Relaxed structures: C6H11NO5

A uniaxial stress strained C6H11NO5 along [010]. Positive strain is tensile. The atoms and the rest of the lattice relaxed, so that the only stress is the imposed one.

C6H11NO5 (P1), relaxed in r2SCAN+D3(BJ):
23
Lattice="-1.2457 0.0075 5.2448 5.7885 -0.0445 -0.0114 -1.4057 6.0121 -2.045" pbc="T T T"
H 3.285 5.352 -1.172
C 3.619 4.372 -0.819
H -0.329 5.126 -0.726
H 3.872 1.879 -0.582
O -0.896 4.509 -0.199
H 2.909 4.024 -0.069
O 2.107 0.196 0.596
H 0.274 3.749 0.808
O 3.691 1.679 1.129
O 1.155 3.684 1.229
C 2.688 0.991 1.393
H 0.173 1.439 1.762
H 3.097 3.782 2.485
C 1.017 3.266 2.565
C 0.68 1.762 2.67
C 2.055 1.105 2.789
H 0.246 3.842 3.089
C 2.388 3.444 3.239
H 2.027 0.121 3.257
H 3.845 1.918 3.533
N 2.824 2.056 3.644
O -0.175 1.526 3.772
H 0.251 0.98 4.471

C6H11NO5 (P1), +0.5% uniaxial strain along [010], relaxed in r2SCAN+D3(BJ):
23
Lattice="-1.2564 0.0063 5.2332 5.8179 -0.0419 -0.0164 -1.4079 6.0083 -2.0396" pbc="T T T"
H 3.309 5.354 -1.171
C 3.642 4.373 -0.819
H -0.334 5.121 -0.722
H 3.894 1.88 -0.58
O -0.902 4.506 -0.194
H 2.932 4.025 -0.068
O 2.112 0.189 0.593
H 0.285 3.744 0.796
O 3.701 1.667 1.126
O 1.167 3.68 1.216
C 2.694 0.983 1.389
H 0.179 1.441 1.754
H 3.109 3.781 2.474
C 1.028 3.267 2.554
C 0.686 1.765 2.662
C 2.06 1.104 2.783
H 0.258 3.847 3.075
C 2.399 3.444 3.229
H 2.029 0.121 3.256
H 3.854 1.917 3.518
N 2.834 2.055 3.634
O -0.172 1.536 3.764
H 0.249 0.98 4.458

C6H11NO5 (P1), +0.5% uniaxial strain along [010], relaxed in rVV10:
23
Lattice="-1.2485 0.0042 5.283 5.852 0.0022 0.0004 -1.3765 6.0161 -2.056" pbc="T T T"
H 3.341 5.392 -1.141
C 3.686 4.405 -0.797
H -0.307 5.136 -0.74
H 3.943 1.881 -0.586
O -0.869 4.51 -0.197
H 2.987 4.047 -0.031
O 2.128 0.202 0.592
H 0.314 3.801 0.827
O 3.758 1.668 1.132
O 1.205 3.756 1.261
C 2.729 0.994 1.401
H 0.202 1.489 1.769
H 3.158 3.826 2.526
C 1.062 3.311 2.609
C 0.715 1.797 2.688
C 2.094 1.121 2.805
H 0.288 3.888 3.141
H 2.059 0.13 3.278
C 2.445 3.478 3.284
H 3.915 1.929 3.549
N 2.884 2.069 3.67
O -0.166 1.543 3.79
H 0.262 0.991 4.5

C6H11NO5 (P1), +1% uniaxial strain along [010], relaxed in r2SCAN+D3(BJ):
23
Lattice="-1.2554 0.0043 5.2279 5.847 -0.0449 -0.0085 -1.4202 6.0011 -2.043" pbc="T T T"
H 3.327 5.342 -1.144
C 3.666 4.36 -0.801
H -0.336 5.107 -0.733
H 3.911 1.865 -0.581
O -0.901 4.495 -0.197
H 2.964 4.006 -0.046
O 2.122 0.185 0.583
H 0.286 3.757 0.815
O 3.714 1.66 1.121
O 1.169 3.706 1.235
C 2.705 0.978 1.38
H 0.195 1.454 1.735
H 3.119 3.777 2.478
C 1.037 3.269 2.567
C 0.695 1.764 2.652
C 2.068 1.1 2.773
H 0.27 3.839 3.103
H 2.033 0.116 3.243
C 2.412 3.437 3.234
H 3.865 1.906 3.504
N 2.847 2.044 3.627
O -0.173 1.516 3.742
H 0.251 0.966 4.438

C6H11NO5 (P1), +1% uniaxial strain along [010], relaxed in rVV10:
23
Lattice="-1.2486 0.0045 5.279 5.8812 0.0028 0.0072 -1.385 6.0043 -2.0561" pbc="T T T"
H 3.363 5.382 -1.113
C 3.712 4.392 -0.781
H -0.308 5.119 -0.746
H 3.961 1.867 -0.586
O -0.866 4.49 -0.202
H 3.021 4.028 -0.009
O 2.136 0.202 0.585
H 0.32 3.807 0.841
O 3.772 1.661 1.13
O 1.211 3.776 1.277
C 2.739 0.991 1.395
H 0.217 1.502 1.756
H 3.169 3.825 2.531
C 1.073 3.314 2.621
C 0.724 1.799 2.682
C 2.102 1.118 2.798
H 0.302 3.885 3.163
H 2.063 0.127 3.27
C 2.459 3.473 3.291
H 3.928 1.921 3.537
N 2.898 2.061 3.665
O -0.168 1.529 3.772
H 0.264 0.988 4.488

C6H11NO5 (P1), +1.5% uniaxial strain along [010], relaxed in r2SCAN+D3(BJ):
23
Lattice="-1.262 0.0059 5.2185 5.876 -0.0434 -0.009 -1.425 5.9938 -2.0369" pbc="T T T"
H 3.355 5.343 -1.139
C 3.689 4.358 -0.799
H -0.339 5.098 -0.73
H 3.93 1.863 -0.575
O -0.904 4.484 -0.198
H 2.988 4.008 -0.042
O 2.13 0.181 0.582
H 0.295 3.752 0.81
O 3.726 1.65 1.122
O 1.178 3.704 1.229
C 2.713 0.973 1.38
H 0.204 1.456 1.731
H 3.129 3.773 2.47
C 0.701 1.766 2.649
C 1.047 3.27 2.562
C 2.074 1.099 2.771
H 0.281 3.842 3.097
H 2.038 0.116 3.244
C 2.423 3.436 3.228
H 3.874 1.905 3.494
N 2.856 2.043 3.623
O -0.171 1.519 3.735
H 0.251 0.971 4.433

C6H11NO5 (P1), +1.5% uniaxial strain along [010], relaxed in rVV10:
23
Lattice="-1.254 0.0032 5.2698 5.9104 0.0043 0.0082 -1.3906 5.9993 -2.0539" pbc="T T T"
H 3.389 5.38 -1.103
C 3.737 4.389 -0.775
H -0.31 5.111 -0.748
H 3.98 1.863 -0.584
O -0.867 4.481 -0.203
H 3.049 4.025 -0.001
O 2.142 0.198 0.58
H 0.329 3.808 0.84
O 3.783 1.65 1.128
O 1.22 3.781 1.276
C 2.747 0.985 1.391
H 0.227 1.509 1.746
H 3.181 3.821 2.526
C 1.084 3.316 2.619
C 0.731 1.802 2.675
C 2.108 1.117 2.793
H 0.315 3.887 3.164
H 2.066 0.127 3.266
C 2.472 3.47 3.286
H 3.937 1.916 3.524
N 2.909 2.056 3.658
O -0.167 1.53 3.76
H 0.262 0.987 4.476

C6H11NO5 (P1), +1.5% uniaxial strain along [010], other dimensions held, relaxed in r2SCAN+D3(BJ):
23
Lattice="-1.2631 0.0089 5.2439 5.8766 -0.0457 -0.01 -1.4276 6.0121 -2.0438" pbc="T T T"
H 3.353 5.346 -1.145
C 3.691 4.362 -0.806
H -0.343 5.114 -0.731
H 3.928 1.866 -0.588
O -0.903 4.49 -0.205
H 2.99 4.009 -0.049
O 2.121 0.193 0.592
H 0.295 3.762 0.824
O 3.722 1.659 1.127
O 1.177 3.715 1.245
C 2.709 0.983 1.388
H 0.198 1.466 1.749
H 3.129 3.782 2.487
C 1.046 3.279 2.578
C 0.7 1.775 2.666
C 2.073 1.107 2.782
H 0.281 3.852 3.114
C 2.423 3.444 3.244
H 2.036 0.123 3.253
H 3.873 1.911 3.51
N 2.855 2.05 3.637
O -0.169 1.53 3.755
H 0.255 0.986 4.456

C6H11NO5 (P1), +1.5% uniaxial strain along [010], other dimensions held, relaxed in rVV10:
23
Lattice="-1.2618 0.0043 5.2927 5.911 0.0007 -0.0004 -1.3918 6.0222 -2.0598" pbc="T T T"
H 3.381 5.383 -1.11
C 3.737 4.393 -0.784
H -0.316 5.131 -0.747
H 3.981 1.867 -0.6
O -0.868 4.497 -0.204
H 3.051 4.024 -0.01
O 2.129 0.206 0.586
H 0.329 3.822 0.847
O 3.775 1.656 1.126
O 1.219 3.791 1.284
C 2.739 0.992 1.393
H 0.218 1.518 1.759
H 3.178 3.831 2.539
C 1.08 3.325 2.627
C 0.726 1.811 2.685
C 2.102 1.125 2.798
H 0.311 3.898 3.17
H 2.06 0.134 3.27
C 2.467 3.479 3.297
H 3.933 1.922 3.533
N 2.904 2.063 3.666
O -0.167 1.544 3.776
H 0.26 0.998 4.49
